Relaxed structures: Hf3ZrN3

Films of Hf3ZrN3 with (11-20) faces were cut to different thicknesses. Each has the bulk's composition, and bare surfaces. Indices refer to the conventional cell of the ordered crystal (R3m). The in-plane lattice was held at the bulk's, and all atoms relaxed.

Hf3ZrN3 (R3m), relaxed in PBEsol:
{"group": "R3m", "cell": {"a": 3.184, "c": 31.419}, "sites": [["Hf", "3a", 0, 0, 0.3746], ["Hf", "3a", 0, 0, 0.6258], ["Hf", "3a", 0, 0, 0.7915], ["N", "3a", 0, 0, 0.0024], ["N", "3a", 0, 0, 0.4984], ["N", "3a", 0, 0, 0.9162], ["Zr", "3a", 0, 0, 0.2062]]}

The (11-20) surface of Hf3ZrN3 (R3m), 4.8 Å film, relaxed in r2SCAN:
21
Lattice="10.707 0.0006 0 -0.9595 5.4671 0 0 0 16.1835" pbc="T T F"
Hf 9.335 0.865 6.491
Zr 3.786 1.612 6.545
Hf 5.869 4.073 6.539
N 5.438 0.088 6.569
N 2.187 3.126 6.605
Hf 0.582 4.416 6.592
N 10.086 2.704 6.656
N 2.692 0.446 8.092
Hf 6.549 1.208 8.092
Hf 1.04 1.95 8.092
N 4.848 2.688 8.092
Hf 8.667 3.474 8.092
Zr 3.321 4.343 8.092
N 9.572 5.462 8.092
N 10.086 2.704 9.528
N 5.438 0.088 9.614
Zr 3.786 1.612 9.639
N 2.187 3.126 9.578
Hf 5.869 4.073 9.644
Hf 0.582 4.416 9.592
Hf 9.335 0.865 9.693

The (11-20) surface of Hf3ZrN3 (R3m), 4.8 Å film, relaxed in PBEsol:
21
Lattice="10.633 0 0 -0.9531 5.431 0 0 0 16.1835" pbc="T T F"
Hf 9.263 0.848 6.51
N 5.413 0.085 6.569
Zr 3.762 1.611 6.576
N 2.167 3.111 6.598
Hf 5.825 4.026 6.551
Hf 0.562 4.419 6.617
N 10.019 2.682 6.651
N 2.658 0.439 8.092
Hf 6.505 1.19 8.092
Hf 1.024 1.936 8.092
N 4.836 2.686 8.092
Hf 8.618 3.443 8.092
Zr 3.284 4.317 8.092
N 9.535 5.406 8.092
N 10.019 2.682 9.532
N 5.413 0.085 9.615
Zr 3.762 1.611 9.607
N 2.167 3.111 9.585
Hf 5.825 4.026 9.633
Hf 0.562 4.419 9.567
Hf 9.263 0.848 9.673

The (11-20) surface of Hf3ZrN3 (R3m), 6.4 Å film, relaxed in r2SCAN:
28
Lattice="10.707 0.0006 0 -0.9595 5.4671 0 0 0 17.7753" pbc="T T F"
Hf 9.326 0.839 6.546
Zr 3.733 1.633 6.538
Hf 5.89 4.076 6.482
N 5.423 0.044 6.579
N 2.215 3.144 6.631
Hf 0.601 4.418 6.569
N 10.123 2.69 6.673
N 2.644 0.405 7.986
Hf 6.495 1.214 8.038
N 4.911 2.775 8.008
N 9.606 5.451 8.004
Hf 0.992 1.968 8.119
Hf 8.711 3.464 8.054
Zr 3.337 4.35 8.096
Hf 9.191 0.73 9.722
Zr 3.817 1.617 9.679
Hf 6.015 3.947 9.737
Hf 0.513 4.702 9.656
N 5.39 0.041 9.768
N 10.086 2.717 9.772
N 2.164 3.139 9.789
N 2.695 0.411 11.144
N 9.644 5.424 11.102
Hf 1.081 1.684 11.206
N 4.943 2.777 11.196
Hf 8.847 3.572 11.23
Zr 3.254 4.367 11.238
Hf 6.37 1.342 11.293

The (11-20) surface of Hf3ZrN3 (R3m), 6.4 Å film, relaxed in PBEsol:
28
Lattice="10.633 0 0 -0.9531 5.431 0 0 0 17.7753" pbc="T T F"
Hf 5.847 4.037 6.498
N 5.395 0.052 6.574
Hf 9.256 0.822 6.565
Zr 3.718 1.628 6.581
N 2.186 3.131 6.633
Hf 0.582 4.416 6.587
N 10.057 2.669 6.67
N 2.614 0.402 8.001
N 4.894 2.758 8.021
N 9.551 5.41 8.027
Hf 6.446 1.193 8.058
Hf 0.983 1.949 8.114
Hf 8.659 3.438 8.064
Zr 3.309 4.322 8.101
Hf 9.136 0.722 9.712
Zr 3.785 1.607 9.674
N 10.028 2.694 9.749
Hf 5.969 3.909 9.718
Hf 0.506 4.664 9.661
N 5.37 0.042 9.754
N 2.137 3.117 9.775
N 2.662 0.415 11.142
N 9.581 5.384 11.105
Hf 1.058 1.7 11.188
N 4.918 2.768 11.202
Hf 8.779 3.537 11.21
Zr 3.241 4.343 11.194
Hf 6.324 1.322 11.277

The (11-20) surface of Hf3ZrN3 (R3m), 8.0 Å film, relaxed in r2SCAN:
35
Lattice="10.707 0.0006 0 -0.9595 5.4671 0 0 0 19.3671" pbc="T T F"
Hf 9.324 0.84 6.518
Hf 5.877 4.097 6.474
N 5.393 0.052 6.571
Zr 3.752 1.621 6.55
Hf 0.564 4.443 6.59
N 10.132 2.687 6.666
N 2.204 3.155 6.655
N 2.65 0.444 8.01
Hf 6.535 1.186 8.037
N 4.896 2.745 7.984
N 9.64 5.435 7.967
Hf 0.987 1.981 8.099
Hf 8.724 3.441 8.108
Zr 3.314 4.343 8.071
N 5.434 0.072 9.684
Hf 9.271 0.683 9.684
Zr 3.861 1.619 9.684
N 10.102 2.704 9.684
N 2.149 3.146 9.684
Hf 5.981 3.93 9.684
Hf 0.483 4.714 9.684
Hf 6.535 1.186 11.33
Hf 0.987 1.981 11.268
Hf 8.724 3.441 11.259
Zr 3.314 4.343 11.296
N 2.65 0.444 11.357
N 4.896 2.745 11.383
N 9.64 5.435 11.4
N 10.132 2.687 12.701
N 2.204 3.155 12.712
N 5.393 0.052 12.796
Hf 9.324 0.84 12.849
Zr 3.752 1.621 12.817
Hf 0.564 4.443 12.777
Hf 5.877 4.097 12.893

The (11-20) surface of Hf3ZrN3 (R3m), 8.0 Å film, relaxed in PBEsol:
35
Lattice="10.633 0 0 -0.9531 5.431 0 0 0 19.3671" pbc="T T F"
Hf 5.835 4.053 6.503
N 5.365 0.057 6.568
Hf 9.253 0.822 6.551
Zr 3.73 1.609 6.597
Hf 0.553 4.439 6.608
N 10.061 2.668 6.669
N 2.175 3.137 6.659
N 2.619 0.439 8.035
Hf 6.485 1.172 8.05
N 4.878 2.727 8.013
N 9.587 5.396 8.001
Hf 0.977 1.966 8.102
Hf 8.67 3.419 8.117
Zr 3.288 4.315 8.081
N 5.407 0.07 9.684
Hf 9.206 0.684 9.684
Zr 3.827 1.606 9.684
N 10.043 2.688 9.684
N 2.128 3.128 9.684
Hf 5.935 3.9 9.684
Hf 0.481 4.685 9.684
Hf 8.67 3.419 11.25
N 2.619 0.439 11.332
Hf 6.485 1.172 11.317
Hf 0.977 1.966 11.265
Zr 3.288 4.315 11.287
N 4.878 2.727 11.354
N 9.587 5.396 11.366
N 10.061 2.668 12.698
N 2.175 3.137 12.708
N 5.365 0.057 12.799
Hf 9.253 0.822 12.816
Zr 3.73 1.609 12.77
Hf 0.553 4.439 12.759
Hf 5.835 4.053 12.865
